Relaxed structures: BaTiO3

In BaTiO3, every Ba atom was replaced by Ca, Sr or Pb. Each began in the structure of BaTiO3, and the atoms and the lattice relaxed within its symmetry.

SrTiO3 (Pm-3m), held on the lattice of BaTiO3, relaxed in PBE (GPAW):
{"group": "Pm-3m", "cell": {"a": 4.029}, "sites": [["O", "3d", 0, 0, 0.5], ["Sr", "1b", 0.5, 0.5, 0.5], ["Ti", "1a", 0, 0, 0]]}
